IrFeCoSi (F-43m)

This crystal was built from RuFeCoSi (F-43m; itself made from Co2FeSi by substitution) by replacing Ru by Ir.

LDA: plane-wave DFT (VASP), gave the structure
MACE-MPA-0: machine-learned potential, relaxed for itself
WC: plane-wave DFT with the Wu-Cohen GGA (GPAW), at the LDA geometry
PBEsol: all-electron DFT (FLEUR), at the LDA geometry

Computing times, on virtual CPUs of a shared server
Method | k-points | One run
LDA (VASP) | 12×12×12 | not given
WC (GPAW) | 12×12×12 | 1.7 min on 2 CPUs
PBEsol (FLEUR) | 12×12×12 | not given
MACE-MPA-0 | n/a | under 1 s on 1 CPU
One run is the wall time to compute the 4-atom cell from scratch, at fixed geometry with those k-points, plus any analysis of its bands, orbitals and charges, which differs between methods.

The density of states is a broadened average over interpolated bands, and can be 20% or more from the value at the Fermi level itself. The Fermi velocity is from interpolated bands, which at times puts it 10 to 20% too low. Bulk IrFeCoSi was computed with parallel spins. At its relaxed geometry under LDA, one antiparallel start ends about 65 meV per magnetic atom higher, and no other order was tried.

{"space_group": "F-43m (No. 216)", "abc_angstrom": [5.714, 5.714, 5.714], "angles": [90, 90, 90], "sites": [["Si", "4b", 0, 0, 0.5], ["Fe", "4a", 0, 0, 0], ["Co", "4d", 0.25, 0.25, 0.75], ["Ir", "4c", 0.25, 0.25, 0.25]]}

At 0 K, MACE-MPA-0 finds no imaginary vibration in a supercell of 32 atoms.

Formation energy (eV/atom): LDA gives −0.290, MACE-MPA-0 gives −0.313
Spin moment per atom (μB): LDA gives 1.04, WC gives 1.14, PBEsol gives 1.13
Volume per atom (Å³): LDA gives 11.66, MACE-MPA-0 gives 12.40
Bulk modulus (GPa): MACE-MPA-0 gives 245
Density of states at E_F (states/eV per atom): LDA gives 1.33, WC gives 1.09, PBEsol gives 1.11
Mean Fermi velocity (10⁵ m/s): LDA gives 1.9, WC gives 2.4, PBEsol gives 2.4

It has no band gap in LDA, and the states at the Fermi level are mainly Fe d and Co d.